Relaxed structures: In5GaP3As3

One point defect at a time was put into In5GaP3As3: As vacancy (site 2 of 3); In vacancy (site 5 of 5); F interstitial. The perfect cell has 36 atoms. Its lattice was held, and the atoms relaxed.

In5GaP3As3 (Cm), relaxed in r2SCAN:
{"group": "Cm", "cell": {"a": 13.919, "b": 4.194, "c": 11.873, "beta": 115.27}, "sites": [["As", "2a", 0.1568, 0, 0.4617], ["As", "2a", 0.338, 0.5, 0.2998], ["As", "2a", 0.499, 0, 0.6158], ["Ga", "2a", 0.4971, 0.5, 0.4999], ["In", "2a", 0.0031, 0, 0.9994], ["In", "2a", 0.1617, 0.5, 0.3322], ["In", "2a", 0.1692, 0.5, 0.8332], ["In", "2a", 0.3331, 0, 0.6694], ["In", "2a", 0.3362, 0, 0.1652], ["P", "2a", 0.0009, 0.5, 0.1215], ["P", "2a", 0.169, 0, 0.9579], ["P", "2a", 0.3361, 0.5, 0.794]]}

In5GaP3As3 (Cm), relaxed in r2SCAN+D4:
{"group": "Cm", "cell": {"a": 13.872, "b": 4.179, "c": 11.832, "beta": 115.27}, "sites": [["As", "2a", 0.1567, 0, 0.4618], ["As", "2a", 0.338, 0.5, 0.2999], ["As", "2a", 0.4989, 0, 0.6158], ["Ga", "2a", 0.4971, 0.5, 0.5], ["In", "2a", 0.0031, 0, 0.9994], ["In", "2a", 0.1617, 0.5, 0.3322], ["In", "2a", 0.1691, 0.5, 0.8332], ["In", "2a", 0.3331, 0, 0.6693], ["In", "2a", 0.3362, 0, 0.1652], ["P", "2a", 0.0009, 0.5, 0.1214], ["P", "2a", 0.169, 0, 0.9579], ["P", "2a", 0.3361, 0.5, 0.794]]}

A neutral As vacancy (site 2 of 3) in In5GaP3As3 (Cm), 36-atom cell, spin-polarized, relaxed in r2SCAN:
35
Lattice="6.9597 -6.2908 -0.0022 -6.9597 -6.2908 0.0022 5.065 0 -10.7381" pbc="T T T"
In -1.874 -6.291 -10.7
P 4.321 -10.521 -9.395
P 4.534 -6.291 -9.408
P 4.321 -2.061 -9.395
In 2.013 -6.291 -8.942
In 8.708 -8.153 -8.845
In 8.708 -4.429 -8.845
As 1.28 -8.422 -7.543
As 1.28 -4.16 -7.543
In 6.21 -6.291 -7.391
In 5.609 -10.453 -7.186
In 5.609 -2.129 -7.186
As 5.018 -8.261 -5.894
As 5.018 -4.32 -5.894
As -2.063 -6.291 -5.815
Ga 2.569 -8.331 -5.45
Ga 2.569 -4.25 -5.45
Ga -4.354 -6.291 -5.061
As 1.937 -6.291 -4.153
As 1.942 -10.421 -4.128
As 1.942 -2.16 -4.128
In 6.283 -8.375 -3.593
In -0.652 -6.291 -3.555
In 6.283 -4.207 -3.593
P -1.263 -8.401 -2.24
P 5.722 -6.291 -2.208
P -1.263 -4.181 -2.24
In 3.17 -6.291 -1.791
In -3.769 -8.4 -1.741
In -3.769 -4.182 -1.741
P 2.506 -8.377 -0.431
P -4.397 -6.291 -0.416
P 2.506 -4.205 -0.431
In -0.034 -8.415 -0.002
In -0.034 -4.167 -0.002

A neutral As vacancy (site 2 of 3) in In5GaP3As3 (Cm), 36-atom cell, spin-polarized, relaxed in PBEsol:
35
Lattice="6.9312 -6.2686 -0.0009 -6.9312 -6.2686 0.0009 5.0422 0 -10.691" pbc="T T T"
In 5.007 -8.38 -10.686
In -1.865 -6.269 -10.654
In 5.007 -4.157 -10.686
P 4.301 -10.485 -9.354
P 4.301 -2.053 -9.354
P 4.533 -6.269 -9.344
In 2.013 -6.269 -8.903
In 8.678 -8.11 -8.805
In 8.678 -4.428 -8.805
As 1.276 -8.4 -7.517
As 1.276 -4.137 -7.517
In 6.227 -6.269 -7.344
In 5.587 -10.417 -7.154
In 5.587 -2.12 -7.154
As 5.006 -8.224 -5.87
As 5.006 -4.313 -5.87
As -2.071 -6.269 -5.798
Ga 2.556 -8.301 -5.424
Ga 2.556 -4.236 -5.424
Ga -4.398 -6.269 -5.116
As 1.935 -10.38 -4.11
As 1.917 -6.269 -4.133
As 1.935 -2.158 -4.11
In 6.259 -8.35 -3.571
In 6.259 -4.187 -3.571
In -0.67 -6.269 -3.542
P -1.261 -8.369 -2.225
P 5.698 -6.269 -2.196
P -1.261 -4.168 -2.225
In 3.153 -6.269 -1.783
In -3.756 -8.368 -1.732
In -3.756 -4.169 -1.732
P 2.494 -8.345 -0.423
P -4.375 -6.269 -0.411
P 2.494 -4.193 -0.423

A neutral In vacancy (site 5 of 5) in In5GaP3As3 (Cm), 36-atom cell, relaxed in r2SCAN:
35
Lattice="6.9597 -6.2908 -0.0022 -6.9597 -6.2908 0.0022 5.065 0 -10.7381" pbc="T T T"
In 5.085 -8.303 -10.686
In -1.804 -6.291 -10.726
In 5.085 -4.278 -10.686
P 4.473 -10.47 -9.433
P 4.207 -6.291 -9.413
P 4.473 -2.111 -9.433
In 1.96 -10.382 -8.947
In 1.96 -2.2 -8.947
As 1.336 -8.165 -7.577
As 1.336 -4.417 -7.577
As 8.237 -6.291 -7.546
In 5.575 -6.291 -7.288
In 5.692 -10.496 -7.184
In 5.692 -2.086 -7.184
As 4.93 -8.372 -5.797
As -2.063 -6.291 -5.791
As 4.93 -4.209 -5.797
Ga 2.495 -8.347 -5.408
Ga 9.434 -6.291 -5.383
Ga 2.495 -4.234 -5.408
As 1.931 -10.475 -4.148
As 1.943 -6.291 -4.089
As 1.931 -2.107 -4.148
In -0.664 -6.291 -3.55
In -0.648 -10.48 -3.547
In -0.648 -2.101 -3.547
P -1.234 -8.391 -2.201
P 5.738 -6.291 -2.208
P -1.234 -4.191 -2.201
In -3.761 -8.359 -1.753
In -3.761 -4.223 -1.753
In 3.217 -6.291 -1.743
P 2.559 -8.397 -0.435
P -4.357 -6.291 -0.4
P 2.559 -4.185 -0.435

A neutral In vacancy (site 5 of 5) in In5GaP3As3 (Cm), 36-atom cell, relaxed in PBEsol:
35
Lattice="6.9312 -6.2686 -0.0009 -6.9312 -6.2686 0.0009 5.0422 0 -10.691" pbc="T T T"
In -1.757 -6.269 -10.682
In 5.044 -8.26 -10.625
In 5.044 -4.277 -10.625
P 4.448 -10.44 -9.389
P 4.098 -6.269 -9.354
P 4.448 -2.098 -9.389
In 1.944 -10.324 -8.894
In 1.944 -2.213 -8.894
As 1.377 -8.018 -7.625
As 1.377 -4.519 -7.625
As 8.189 -6.269 -7.527
In 5.539 -6.269 -7.267
In -1.207 -8.349 -7.167
In -1.207 -4.188 -7.167
As 4.912 -8.354 -5.781
As -2.052 -6.269 -5.784
As 4.912 -4.183 -5.781
Ga 2.469 -8.335 -5.418
Ga 9.386 -6.269 -5.354
Ga 2.469 -4.202 -5.418
As 1.921 -10.433 -4.12
As 1.942 -6.269 -4.085
As 1.921 -2.104 -4.12
In -0.65 -10.442 -3.528
In -0.655 -6.269 -3.533
In -0.65 -2.095 -3.528
P -1.25 -8.36 -2.186
P 5.718 -6.269 -2.185
P -1.25 -4.177 -2.186
In -3.771 -8.298 -1.722
In 3.206 -6.269 -1.724
In -3.771 -4.239 -1.722
P 2.53 -8.368 -0.425
P 2.53 -4.169 -0.425
P -4.272 -6.269 -0.269

A neutral F interstitial in In5GaP3As3 (Cm), 36-atom cell, relaxed in r2SCAN:
37
Lattice="6.9597 -6.2908 -0.0022 -6.9597 -6.2908 0.0022 5.065 0 -10.7381" pbc="T T T"
P 4.502 -6.287 -9.498
P 4.502 -2.018 -9.498
P 4.419 -10.443 -9.407
In 1.92 -10.443 -8.989
In 2.01 -6.261 -8.998
In 2.01 -2.043 -8.998
As 1.285 -8.335 -7.552
As 8.245 -6.26 -7.555
As 1.309 -4.152 -7.566
In 5.644 -10.443 -7.2
In 5.628 -6.223 -7.219
In 5.628 -2.081 -7.219
As 4.924 -8.332 -5.832
As -2.035 -6.263 -5.83
As 4.951 -4.152 -5.758
Ga 2.51 -8.342 -5.427
Ga 9.47 -6.253 -5.429
Ga 2.523 -4.152 -5.413
As 1.981 -10.443 -4.229
As 1.916 -6.25 -4.172
As 1.916 -2.054 -4.172
In 6.29 -8.385 -3.586
In -0.669 -6.21 -3.584
In -0.543 -10.443 -3.449
P -1.281 -8.292 -2.278
P 5.679 -6.303 -2.28
P -1.297 -4.152 -2.231
In 3.067 -10.443 -1.79
In -3.773 -8.354 -1.831
In 3.186 -6.241 -1.833
F 0.691 -10.443 -1.415
P 2.61 -8.296 -0.453
P -4.35 -6.299 -0.451
P 2.553 -4.152 -0.493
In 0.08 -12.425 -0.113
In 0.08 -8.461 -0.113
In 0.024 -4.152 -0.044

A neutral F interstitial in In5GaP3As3 (Cm), 36-atom cell, relaxed in PBEsol:
37
Lattice="6.9312 -6.2686 -0.0009 -6.9312 -6.2686 0.0009 5.0422 0 -10.691" pbc="T T T"
P 4.483 -6.263 -9.46
P 4.483 -2.011 -9.46
P 4.4 -10.406 -9.37
In 1.911 -10.406 -8.953
In 1.999 -6.238 -8.964
In 1.999 -2.037 -8.964
As 1.278 -8.305 -7.524
As 8.209 -6.238 -7.525
As 1.3 -4.137 -7.538
In 5.618 -10.406 -7.169
In 5.603 -6.2 -7.19
In 5.603 -2.075 -7.19
As 4.907 -8.301 -5.806
As -2.025 -6.242 -5.805
As 4.932 -4.137 -5.731
Ga 2.497 -8.312 -5.402
Ga 9.428 -6.231 -5.402
Ga 2.508 -4.137 -5.388
As 1.972 -10.406 -4.204
As 1.907 -6.228 -4.15
As 1.907 -2.047 -4.15
In 6.263 -8.354 -3.565
In -0.668 -6.19 -3.564
In -0.547 -10.406 -3.441
P -1.275 -8.266 -2.265
P 5.657 -6.278 -2.266
P -1.29 -4.137 -2.219
In 3.068 -10.406 -1.781
In -3.757 -8.323 -1.821
In 3.174 -6.22 -1.822
F 0.688 -10.406 -1.406
P 2.596 -8.27 -0.453
P -4.335 -6.274 -0.452
P 2.544 -4.137 -0.491
In 0.077 -12.389 -0.106
In 0.077 -8.423 -0.106
In 0.028 -4.137 -0.044

A neutral F interstitial in In5GaP3As3 (Cm), 36-atom cell, relaxed in r2SCAN+D4:
37
Lattice="6.936 -6.2684 -0.0022 -6.936 -6.2684 0.0022 5.0479 0 -10.7015" pbc="T T T"
P 4.488 -6.265 -9.466
P 4.488 -2.01 -9.466
P 4.403 -10.406 -9.374
In 1.912 -10.406 -8.958
In 2.003 -6.239 -8.967
In 2.003 -2.036 -8.967
As 1.281 -8.305 -7.526
As 8.217 -6.238 -7.528
As 1.305 -4.137 -7.539
In 5.627 -10.406 -7.175
In 5.609 -6.2 -7.194
In 5.609 -2.075 -7.194
As 4.907 -8.302 -5.812
As -2.029 -6.241 -5.81
As 4.934 -4.137 -5.737
Ga 2.501 -8.313 -5.408
Ga 9.437 -6.23 -5.41
Ga 2.514 -4.137 -5.393
As 1.975 -10.406 -4.214
As 1.91 -6.228 -4.159
As 1.91 -2.047 -4.159
In 6.27 -8.355 -3.574
In -0.666 -6.188 -3.572
In -0.543 -10.406 -3.442
P -1.276 -8.263 -2.271
P 5.66 -6.28 -2.273
P -1.293 -4.137 -2.223
In 3.059 -10.406 -1.784
In -3.761 -8.323 -1.826
In 3.175 -6.22 -1.829
F 0.689 -10.406 -1.409
P 2.601 -8.266 -0.451
P 2.544 -4.137 -0.492
P -4.335 -6.277 -0.449
In 0.079 -12.383 -0.112
In 0.079 -8.429 -0.112
In 0.025 -4.137 -0.044
